Pd4AgAuSn2 (P4/mmm)

This crystal was built from Pd2AuSn (Fm-3m) by making a 1 + 1 superlattice of Au and Ag (001) planes.

Method
We optimised the atoms and lattice with plane-wave r2SCAN in VASP, keeping the symmetry. We then ran the hybrid HSE06 (VASP) on the result. For comparison we relaxed it with PBEsol (VASP) and the machine-learned potential PET-MAD-S 1.6.

Computing times, on virtual CPUs of a shared Intel Xeon server
Method | k-points | One run
r2SCAN (VASP) | 9×9×6 | not given
r2SCAN (GPAW) | 9×9×6 | 4 min on 8 CPUs
PBEsol (VASP) | 9×9×6 | not given
SCAN (VASP) | 9×9×6 | not given
HSE06 (VASP) | 8×8×6 | not given
PET-MAD-S 1.6 | n/a | under 1 s on 1 CPU
One run is the wall time to compute the 8-atom cell from scratch, at fixed geometry with those k-points, plus any analysis of its bands, orbitals and charges, which differs between methods. HSE06 (VASP) takes its exact exchange from every second k-point along each axis.

HSE06 tends to make a metal's bands too wide and its moments too large, so a GGA is often nearer to measurement. The density of states is a broadened average over interpolated bands, and can be 20% or more from the value at the Fermi level itself. The k-mesh alone can make changes of about 3% in the density of states, so its trend here is hardly resolved.

Structure
The crystal is tetragonal (P4/mmm). Its primitive cell in POSCAR format:
Pd4AgAuSn2
1.0
0 -4.5434 0
-4.5434 0 0
0 0 -6.5228
Pd Sn Ag Au
4 2 1 1
Direct
0 0.5 0.7506
0.5 0 0.2494
0.5 0 0.7506
0 0.5 0.2494
0.5 0.5 0
0 0 0.5
0 0 0
0.5 0.5 0.5

Properties
Property | r2SCAN | HSE06 | PBEsol | PET-MAD-S 1.6
Formation energy (eV/atom) | −0.371 | n/a | −0.409 | −0.375
Volume per atom (Å³) | 16.83 | n/a | 16.39 | 17.02
Bulk modulus (GPa) | n/a | n/a | n/a | 123
Density of states within 0.4 eV of E_F (states/eV per atom) | 0.37 | 0.31 | 0.39 | n/a

It has no band gap in r2SCAN. It has none in HSE06 either.

Stability
At 0 K, PET-MAD-S 1.6 finds no imaginary vibration in a supercell of 64 atoms.